Relaxed structures: HfZrAsP

In HfZrAsP, one Hf atom in 8 was replaced by Ti, Y or Ta. All runs used one cell of 32 atoms, in which the atoms and the lattice relaxed.

HfZrAsP (P-3m1), relaxed in HSE06:
{"group": "P-3m1", "cell": {"a": 3.719, "c": 12.632}, "sites": [["As", "2d", "1/3", "2/3", 0.7522], ["Hf", "2d", "1/3", "2/3", 0.1116], ["P", "1a", 0, 0, 0], ["P", "1b", 0, 0, 0.5], ["Zr", "2d", "1/3", "2/3", 0.3881]]}

Ti substituting for Hf in HfZrAsP (P-3m1), 1 in 8, relaxed in r2SCAN:
{"group": "P3m1", "cell": {"a": 7.457, "c": 12.595}, "sites": [["As", "1a", 0, 0, 0.7536], ["As", "1b", "1/3", "2/3", 0.2459], ["As", "3d", 0.0006, 0.5003, 0.7543], ["As", "3d", 0.3278, 0.1639, 0.2444], ["Hf", "1b", "1/3", "2/3", 0.8911], ["Hf", "3d", 0.3317, 0.1659, 0.8898], ["Hf", "3d", 0.5004, 0.0008, 0.1114], ["P", "1c", "2/3", "1/3", 0.4993], ["P", "1c", "2/3", "1/3", 0.9999], ["P", "3d", 0.1643, 0.3286, 0.0028], ["P", "3d", 0.1668, 0.3337, 0.4994], ["Ti", "1a", 0, 0, 0.1086], ["Zr", "1a", 0, 0, 0.3862], ["Zr", "1b", "1/3", "2/3", 0.6129], ["Zr", "3d", 0.3336, 0.1668, 0.6127], ["Zr", "3d", 0.5004, 0.0007, 0.3859]]}

Ti substituting for Hf in HfZrAsP (P-3m1), 1 in 8, relaxed in PBEsol:
{"group": "P3m1", "cell": {"a": 7.369, "c": 12.537}, "sites": [["As", "1a", 0, 0, 0.7529], ["As", "1b", "1/3", "2/3", 0.2464], ["As", "3d", 0.0009, 0.5004, 0.7538], ["As", "3d", 0.3269, 0.1635, 0.2446], ["Hf", "1b", "1/3", "2/3", 0.8918], ["Hf", "3d", 0.3319, 0.1659, 0.8899], ["Hf", "3d", 0.5005, 0.0009, 0.1112], ["P", "1c", "2/3", "1/3", 0.4992], ["P", "1c", "2/3", "1/3", 0.9999], ["P", "3d", 0.1639, 0.3277, 0.0032], ["P", "3d", 0.1669, 0.3338, 0.4994], ["Ti", "1a", 0, 0, 0.1086], ["Zr", "1a", 0, 0, 0.3868], ["Zr", "1b", "1/3", "2/3", 0.6126], ["Zr", "3d", 0.3337, 0.1668, 0.6124], ["Zr", "3d", 0.5004, 0.0007, 0.3861]]}

Ti substituting for Hf in HfZrAsP (P-3m1), 1 in 8, relaxed in HSE06:
{"group": "P3m1", "cell": {"a": 7.419, "c": 12.59}, "sites": [["As", "1a", 0, 0, 0.7523], ["As", "1b", "1/3", "2/3", 0.247], ["As", "3d", 0.0009, 0.5004, 0.7532], ["As", "3d", 0.3266, 0.1633, 0.245], ["Hf", "1b", "1/3", "2/3", 0.8914], ["Hf", "3d", 0.3316, 0.1658, 0.8895], ["Hf", "3d", 0.5005, 0.0009, 0.1118], ["P", "1c", "2/3", "1/3", 0.4991], ["P", "1c", "2/3", "1/3", 0.9999], ["P", "3d", 0.1638, 0.3275, 0.0033], ["P", "3d", 0.1669, 0.3338, 0.4994], ["Ti", "1a", 0, 0, 0.1088], ["Zr", "1a", 0, 0, 0.3872], ["Zr", "1b", "1/3", "2/3", 0.6122], ["Zr", "3d", 0.3338, 0.1669, 0.612], ["Zr", "3d", 0.5004, 0.0007, 0.3865]]}

Y substituting for Hf in HfZrAsP (P-3m1), 1 in 8, relaxed in r2SCAN:
{"group": "P3m1", "cell": {"a": 7.502, "c": 12.716}, "sites": [["As", "1a", 0, 0, 0.7532], ["As", "1b", "1/3", "2/3", 0.2473], ["As", "3d", 0.3424, 0.1712, 0.2512], ["As", "3d", 0.5007, 0.0014, 0.7519], ["Hf", "1b", "1/3", "2/3", 0.8832], ["Hf", "3d", 0.0003, 0.5001, 0.1112], ["Hf", "3d", 0.3359, 0.1679, 0.887], ["P", "1c", "2/3", "1/3", 0.5018], ["P", "1c", "2/3", "1/3", 0], ["P", "3d", 0.1665, 0.3331, 0.5006], ["P", "3d", 0.1703, 0.3407, 0.996], ["Y", "1a", 0, 0, 0.1151], ["Zr", "1a", 0, 0, 0.3887], ["Zr", "1b", "1/3", "2/3", 0.6122], ["Zr", "3d", 0.3325, 0.1662, 0.6127], ["Zr", "3d", 0.5004, 0.0009, 0.3889]]}

Y substituting for Hf in HfZrAsP (P-3m1), 1 in 8, relaxed in PBEsol:
{"group": "P3m1", "cell": {"a": 7.413, "c": 12.654}, "sites": [["As", "1a", 0, 0, 0.7525], ["As", "1b", "1/3", "2/3", 0.2481], ["As", "3d", 0.3423, 0.1712, 0.2515], ["As", "3d", 0.5006, 0.0012, 0.7513], ["Hf", "1b", "1/3", "2/3", 0.8836], ["Hf", "3d", 0.0006, 0.5003, 0.111], ["Hf", "3d", 0.3357, 0.1678, 0.8872], ["P", "1c", "2/3", "1/3", 0], ["P", "1c", "2/3", "1/3", 0.5016], ["P", "3d", 0.1665, 0.333, 0.5006], ["P", "3d", 0.1699, 0.3399, 0.9962], ["Y", "1a", 0, 0, 0.1148], ["Zr", "1a", 0, 0, 0.3887], ["Zr", "1b", "1/3", "2/3", 0.612], ["Zr", "3d", 0.3326, 0.1663, 0.6124], ["Zr", "3d", 0.5002, 0.0004, 0.3893]]}

Y substituting for Hf in HfZrAsP (P-3m1), 1 in 8, relaxed in HSE06:
{"group": "P3m1", "cell": {"a": 7.467, "c": 12.708}, "sites": [["As", "1a", 0, 0, 0.752], ["As", "1b", "1/3", "2/3", 0.2486], ["As", "3d", 0.342, 0.171, 0.2521], ["As", "3d", 0.5006, 0.0012, 0.7507], ["Hf", "1b", "1/3", "2/3", 0.8831], ["Hf", "3d", 0.0004, 0.5002, 0.1116], ["Hf", "3d", 0.3358, 0.1679, 0.8867], ["P", "1c", "2/3", "1/3", 0], ["P", "1c", "2/3", "1/3", 0.5018], ["P", "3d", 0.1665, 0.333, 0.5005], ["P", "3d", 0.17, 0.34, 0.9963], ["Y", "1a", 0, 0, 0.1154], ["Zr", "1a", 0, 0, 0.3891], ["Zr", "1b", "1/3", "2/3", 0.6115], ["Zr", "3d", 0.3324, 0.1662, 0.612], ["Zr", "3d", 0.5004, 0.0009, 0.3896]]}

Ta substituting for Hf in HfZrAsP (P-3m1), 1 in 8, relaxed in r2SCAN:
{"group": "P3m1", "cell": {"a": 7.465, "c": 12.567}, "sites": [["As", "1a", 0, 0, 0.7535], ["As", "1b", "1/3", "2/3", 0.2454], ["As", "3d", 0.0001, 0.5, 0.7545], ["As", "3d", 0.3282, 0.1641, 0.2444], ["Hf", "1b", "1/3", "2/3", 0.8915], ["Hf", "3d", 0.3302, 0.1651, 0.8907], ["Hf", "3d", 0.5006, 0.0011, 0.1112], ["P", "1c", "2/3", "1/3", 0.4988], ["P", "1c", "2/3", "1/3", 0.9997], ["P", "3d", 0.1657, 0.3313, 0.002], ["P", "3d", 0.1668, 0.3336, 0.4999], ["Ta", "1a", 0, 0, 0.1053], ["Zr", "1a", 0, 0, 0.3868], ["Zr", "1b", "1/3", "2/3", 0.6134], ["Zr", "3d", 0.0004, 0.5002, 0.3864], ["Zr", "3d", 0.3346, 0.1673, 0.6127]]}

Ta substituting for Hf in HfZrAsP (P-3m1), 1 in 8, relaxed in PBEsol:
{"group": "P3m1", "cell": {"a": 7.379, "c": 12.51}, "sites": [["As", "1a", 0, 0, 0.7529], ["As", "1b", "1/3", "2/3", 0.2459], ["As", "3d", 0.0001, 0.5001, 0.7539], ["As", "3d", 0.3281, 0.1641, 0.245], ["Hf", "1b", "1/3", "2/3", 0.8917], ["Hf", "3d", 0.3307, 0.1653, 0.8906], ["Hf", "3d", 0.5006, 0.0012, 0.111], ["P", "1c", "2/3", "1/3", 0.4989], ["P", "1c", "2/3", "1/3", 0.9996], ["P", "3d", 0.1657, 0.3313, 0.002], ["P", "3d", 0.1668, 0.3337, 0.4999], ["Ta", "1a", 0, 0, 0.1062], ["Zr", "1a", 0, 0, 0.3874], ["Zr", "1b", "1/3", "2/3", 0.613], ["Zr", "3d", 0.0004, 0.5002, 0.3867], ["Zr", "3d", 0.3344, 0.1672, 0.6124]]}

Ta substituting for Hf in HfZrAsP (P-3m1), 1 in 8, relaxed in HSE06:
{"group": "P3m1", "cell": {"a": 7.432, "c": 12.554}, "sites": [["As", "1a", 0, 0, 0.7523], ["As", "1b", "1/3", "2/3", 0.2464], ["As", "3d", 0.0001, 0.5, 0.7535], ["As", "3d", 0.3275, 0.1638, 0.2453], ["Hf", "1b", "1/3", "2/3", 0.8915], ["Hf", "3d", 0.33, 0.165, 0.8904], ["Hf", "3d", 0.5006, 0.0013, 0.1115], ["P", "1c", "2/3", "1/3", 0.4987], ["P", "1c", "2/3", "1/3", 0.9996], ["P", "3d", 0.1656, 0.3313, 0.0021], ["P", "3d", 0.1669, 0.3337, 0.4999], ["Ta", "1a", 0, 0, 0.1056], ["Zr", "1a", 0, 0, 0.3877], ["Zr", "1b", "1/3", "2/3", 0.6128], ["Zr", "3d", 0.0002, 0.5001, 0.387], ["Zr", "3d", 0.3349, 0.1674, 0.612]]}
